Relaxed structures: WP

Biaxial strain was applied to WP in the (0001) plane. Positive strain is tensile. The atoms and the rest of the lattice relaxed, so that the only stress is the imposed one.

WP (P-6m2), -3% biaxial strain in the (0001) plane, relaxed in PBEsol (VASP):
{"group": "P-6m2", "cell": {"a": 3.116, "c": 3.266}, "sites": [["P", "1e", "2/3", "1/3", 0], ["W", "1b", 0, 0, 0.5]]}

WP (P-6m2), -1.5% biaxial strain in the (0001) plane, relaxed in PBEsol (VASP):
{"group": "P-6m2", "cell": {"a": 3.164, "c": 3.228}, "sites": [["P", "1e", "2/3", "1/3", 0], ["W", "1b", 0, 0, 0.5]]}

WP (P-6m2), +1.5% biaxial strain in the (0001) plane, relaxed in PBEsol (VASP):
{"group": "P-6m2", "cell": {"a": 3.261, "c": 3.163}, "sites": [["P", "1e", "2/3", "1/3", 0], ["W", "1b", 0, 0, 0.5]]}

WP (P-6m2), +3% biaxial strain in the (0001) plane, relaxed in PBEsol (VASP):
{"group": "P-6m2", "cell": {"a": 3.309, "c": 3.132}, "sites": [["P", "1e", "2/3", "1/3", 0], ["W", "1b", 0, 0, 0.5]]}

WP (P-6m2), +3% biaxial strain in the (0001) plane, other dimensions held, relaxed in PBEsol (VASP):
{"group": "P-6m2", "cell": {"a": 3.309, "c": 3.195}, "sites": [["P", "1e", "2/3", "1/3", 0], ["W", "1b", 0, 0, 0.5]]}
